Relaxed structures: PtPdCuSn

In PtPdCuSn, one Pt atom in 8 was replaced by Mn, Ni or Au. All runs used one cell of 32 atoms, in which the atoms and the lattice relaxed.

PtPdCuSn (I-4m2), relaxed in HSE12s:
{"group": "I-4m2", "cell": {"a": 4.083, "c": 7.388}, "sites": [["Cu", "2c", 0, 0.5, 0.25], ["Pd", "2a", 0, 0, 0], ["Pt", "2b", 0, 0, 0.5], ["Sn", "2d", 0, 0.5, 0.75]]}

Mn substituting for Pt in PtPdCuSn (I-4m2), 1 in 8, spin-polarized, relaxed in r2SCAN:
{"group": "I-4m2", "cell": {"a": 8.13, "c": 14.956}, "sites": [["Cu", "8i", 0, 0.2473, 0.3741], ["Cu", "8i", 0, 0.2489, 0.8765], ["Mn", "2b", 0, 0, 0.5], ["Pd", "2c", 0, 0.5, 0.25], ["Pd", "2d", 0, 0.5, 0.75], ["Pd", "4e", 0, 0, 0.2506], ["Pd", "8g", 0.2424, 0.2424, 0.5], ["Pt", "2a", 0, 0, 0], ["Pt", "4f", 0, 0.5, 0.0021], ["Pt", "8h", 0.2482, 0.2518, 0.25], ["Sn", "8i", 0, 0.2483, 0.1235], ["Sn", "8i", 0, 0.2536, 0.6276]]}

Mn substituting for Pt in PtPdCuSn (I-4m2), 1 in 8, spin-polarized, relaxed in PBEsol:
{"group": "I-4m2", "cell": {"a": 8.043, "c": 14.955}, "sites": [["Cu", "8i", 0, 0.2464, 0.3756], ["Cu", "8i", 0, 0.2504, 0.8758], ["Mn", "2b", 0, 0, 0.5], ["Pd", "2c", 0, 0.5, 0.25], ["Pd", "2d", 0, 0.5, 0.75], ["Pd", "4e", 0, 0, 0.2498], ["Pd", "8g", 0.245, 0.245, 0.5], ["Pt", "2a", 0, 0, 0], ["Pt", "4f", 0, 0.5, 0.0012], ["Pt", "8h", 0.2491, 0.2509, 0.25], ["Sn", "8i", 0, 0.2491, 0.1241], ["Sn", "8i", 0, 0.2493, 0.6258]]}

Ni substituting for Pt in PtPdCuSn (I-4m2), 1 in 8, relaxed in r2SCAN:
{"group": "I-4m2", "cell": {"a": 8.107, "c": 14.876}, "sites": [["Cu", "8i", 0, 0.2451, 0.3762], ["Cu", "8i", 0, 0.2515, 0.8755], ["Ni", "2b", 0, 0, 0.5], ["Pd", "2c", 0, 0.5, 0.25], ["Pd", "2d", 0, 0.5, 0.75], ["Pd", "4e", 0, 0, 0.2484], ["Pd", "8g", 0.246, 0.246, 0.5], ["Pt", "2a", 0, 0, 0], ["Pt", "4f", 0, 0.5, 0.0002], ["Pt", "8h", 0.25, 0.25, 0.75], ["Sn", "8i", 0, 0.2445, 0.6237], ["Sn", "8i", 0, 0.2504, 0.1243]]}

Ni substituting for Pt in PtPdCuSn (I-4m2), 1 in 8, relaxed in PBEsol:
{"group": "I-4m2", "cell": {"a": 8.026, "c": 14.929}, "sites": [["Cu", "8i", 0, 0.2459, 0.3759], ["Cu", "8i", 0, 0.2516, 0.8755], ["Ni", "2b", 0, 0, 0.5], ["Pd", "2c", 0, 0.5, 0.25], ["Pd", "2d", 0, 0.5, 0.75], ["Pd", "4e", 0, 0, 0.2483], ["Pd", "8g", 0.2462, 0.2462, 0.5], ["Pt", "2a", 0, 0, 0], ["Pt", "4f", 0, 0.5, 0], ["Pt", "8h", 0.2498, 0.2502, 0.75], ["Sn", "8i", 0, 0.2443, 0.6236], ["Sn", "8i", 0, 0.2505, 0.1243]]}

Au substituting for Pt in PtPdCuSn (I-4m2), 1 in 8, relaxed in r2SCAN:
{"group": "I-4m2", "cell": {"a": 8.147, "c": 14.974}, "sites": [["Au", "2b", 0, 0, 0.5], ["Cu", "8i", 0, 0.2479, 0.8759], ["Cu", "8i", 0, 0.2512, 0.3731], ["Pd", "2c", 0, 0.5, 0.25], ["Pd", "2d", 0, 0.5, 0.75], ["Pd", "4e", 0, 0, 0.2505], ["Pd", "8g", 0.2476, 0.2476, 0.5], ["Pt", "2a", 0, 0, 0], ["Pt", "4f", 0, 0.5, 0.0008], ["Pt", "8h", 0.2489, 0.2511, 0.25], ["Sn", "8i", 0, 0.2494, 0.1243], ["Sn", "8i", 0, 0.2557, 0.6275]]}

Au substituting for Pt in PtPdCuSn (I-4m2), 1 in 8, relaxed in PBEsol:
{"group": "I-4m2", "cell": {"a": 8.007, "c": 15.225}, "sites": [["Au", "2b", 0, 0, 0.5], ["Cu", "8i", 0, 0.2479, 0.8757], ["Cu", "8i", 0, 0.2508, 0.3731], ["Pd", "2c", 0, 0.5, 0.25], ["Pd", "2d", 0, 0.5, 0.75], ["Pd", "4e", 0, 0, 0.2502], ["Pd", "8g", 0.248, 0.248, 0.5], ["Pt", "2a", 0, 0, 0], ["Pt", "4f", 0, 0.5, 0.0007], ["Pt", "8h", 0.2491, 0.2509, 0.25], ["Sn", "8i", 0, 0.2499, 0.1245], ["Sn", "8i", 0, 0.2554, 0.6273]]}

Au substituting for Pt in PtPdCuSn (I-4m2), 1 in 8, relaxed in HSE06:
{"group": "I-4m2", "cell": {"a": 8.126, "c": 15.071}, "sites": [["Au", "2b", 0, 0, 0.5], ["Cu", "8i", 0, 0.2477, 0.8758], ["Cu", "8i", 0, 0.251, 0.3732], ["Pd", "2c", 0, 0.5, 0.25], ["Pd", "2d", 0, 0.5, 0.75], ["Pd", "4e", 0, 0, 0.2502], ["Pd", "8g", 0.2475, 0.2475, 0.5], ["Pt", "2a", 0, 0, 0], ["Pt", "4f", 0, 0.5, 0.0004], ["Pt", "8h", 0.2489, 0.2511, 0.25], ["Sn", "8i", 0, 0.2499, 0.1242], ["Sn", "8i", 0, 0.2561, 0.6279]]}
